Orthorhombic W2Se3Te from first principles

W2Se3Te was modelled from Mo2Se3Te (Pmn21; itself made from MoSe2 by substitution) by replacing Mo by W.

Method
We optimised the atoms and lattice with plane-wave PBE+D3(BJ) in VASP, keeping the symmetry. We then ran the hybrid HSE06 (VASP) and r2SCAN+rVV10 (VASP) on the result.

Computing times, on virtual CPUs of a shared server
Method | k-points | One run
PBE+D3(BJ) (VASP) | 10×3×6 | 3.5 min on 4 CPUs
r2SCAN+rVV10 (VASP) | 10×3×6 | 4.5 min on 8 CPUs
HSE06 (VASP) | 5×2×3 | 6.9 min on 16 CPUs
One run is the wall time to compute the 12-atom cell from scratch, at fixed geometry with those k-points, plus any analysis of its bands, orbitals and charges, which differs between methods.

The HSE06 k-mesh misses a band edge, which was reached by a step of 0.15 eV along the PBE+D3(BJ) bands. Spin-orbit coupling is left out of the properties listed below, though the crystal holds Te and W.

Structure
The crystal is orthorhombic (Pmn21). Its primitive cell in extended XYZ format, in Å:
12
Lattice="-3.3331 0 0 0 13.1584 0 0 0 -5.7599" pbc="T T T"
Se 0 11.491 -3.83
Se -1.667 4.925 -4.805
Se 0 1.67 -3.85
Se -1.667 11.488 -0.97
Se -1.667 1.668 -0.95
Se 0 8.233 -1.926
W -1.667 13.151 -4.799
W 0 6.574 -3.84
W 0 0.008 -1.919
W -1.667 6.585 -0.96
Te -1.667 8.489 -4.795
Te 0 4.67 -1.915

Properties
Property | Method and value
Band gap (eV) | PBE+D3(BJ) gives 0.84, HSE06 gives 1.27, r2SCAN+rVV10 gives 0.94
Formation energy (eV/atom) | PBE+D3(BJ) gives −0.418
Volume per atom (Å³) | PBE+D3(BJ) gives 21.05

In PBE+D3(BJ) the gap is nearly direct; the valence edge is mainly W d; the conduction edge is mainly W d.